Tetragonal Ho4Gd8Fe2Hg3 from first principles

The starting structure is that of Ho12Fe2In3 (I4/mmm), with the Ho on one of its sites replaced by Gd, and In replaced by Hg.

Method
VASP relaxed the atoms and the lattice in PBE+U, with PBE PAW potentials (Fe_pv, Gd, Ho_3, Hg), a 520 eV cutoff, Gaussian smearing of 0.1 eV, U = 6 eV on Gd f and 4×4×4 k-points along the computed cell's own vectors. The spins are collinear and spin–orbit coupling is left out, so no moment has an orbital part. An atom's moment is the part within a sphere round it, so the atoms' moments needn't add up to the cell's. In a test, such moments on V to Ni lay typically 0.2 to 0.4 μB from measured ordered moments. In a test, a search of spin orders like the one below ended with antiparallel spins for three in four known antiferromagnets, and with parallel ones for seven in eight ferromagnets.

Computing times, on virtual CPUs of a shared Intel Xeon server
Method | k-points | Work | Runs | Total CPU time
PBE+U (VASP) | 4×4×4 | 1 cell of 17 atoms, relaxed | 5 | 49 h
A total includes any relaxation, mostly from another method's geometry, and further runs for band edges, spin states, other properties or references, whose cells and meshes can differ.

The 4f electrons of Ho are frozen in the core, as in Ho³⁺, so no computed moment includes theirs. By Hund's rules the free ion has 10 μB, from spin and orbit together, and a crystal's field can lower that. The PBE+U formation energy is against the pure elements, each relaxed by the same method, and has no fitted corrections. In a test on known compounds, such values lay typically 0.05 eV per atom from measured enthalpies, and over 0.18 in one case of ten. It doesn't show whether the crystal is stable against other compounds.

Results
Property | Method and value
Net spin moment of the 17-atom cell, without the 4f electrons of Ho | PBE+U gives 58.41 μB
Formation energy | PBE+U gives −0.165 eV/atom
Volume | PBE+U gives 27.57 Å³ per atom

In PBE+U the state given has antiparallel spins that don't cancel, and no gap or one of under 0.1 eV. Its spins started with sizes of 3 μB on Fe and 7 μB on Gd. The crystal was first relaxed from a start with the spin of Gd opposed to those of the 3d metals, and one other pattern of signs was then tried at that geometry. The first state is the one given. The other had antiparallel spins that cancel, and lay 18 meV per atom of Fe or Gd above it. An order that wasn't tried may lie lower. The relaxation kept the symmetry of the atoms and their starting spins. Any distortions of under 0.02 Å were then averaged out.

Structure
The crystal is tetragonal (I4/mmm). Its 17-atom cell in fractional coordinates:
a, b, c = 8.478, 8.478, 8.478 Å; α, β, γ = 110.4°, 110.4°, 107.63°
Fe 0.3849 0.3849 0
Fe 0.6151 0.6151 0
Gd 0.4535 0.2033 0.2502
Gd 0.5465 0.7967 0.7498
Gd 0.9531 0.2033 0.7498
Gd 0.2033 0.9531 0.7498
Gd 0.0469 0.7967 0.2502
Gd 0.7967 0.0469 0.2502
Gd 0.2033 0.4535 0.2502
Gd 0.7967 0.5465 0.7498
Ho 0.3092 0.3092 0.6184
Ho 0.6908 0.6908 0.3816
Ho 0.3092 0.6908 0
Ho 0.6908 0.3092 0
Hg 0.5 0 0.5
Hg 0 0.5 0.5
Hg 0 0 0

Spin moments in μB, without the 4f electrons of Ho, in the same order of atoms:
PBE+U: −1.66 −1.66 7.06 7.06 7.06 7.06 7.06 7.06 7.06 7.06 0.20 0.20 0.20 0.20 0.01 0.01 0.03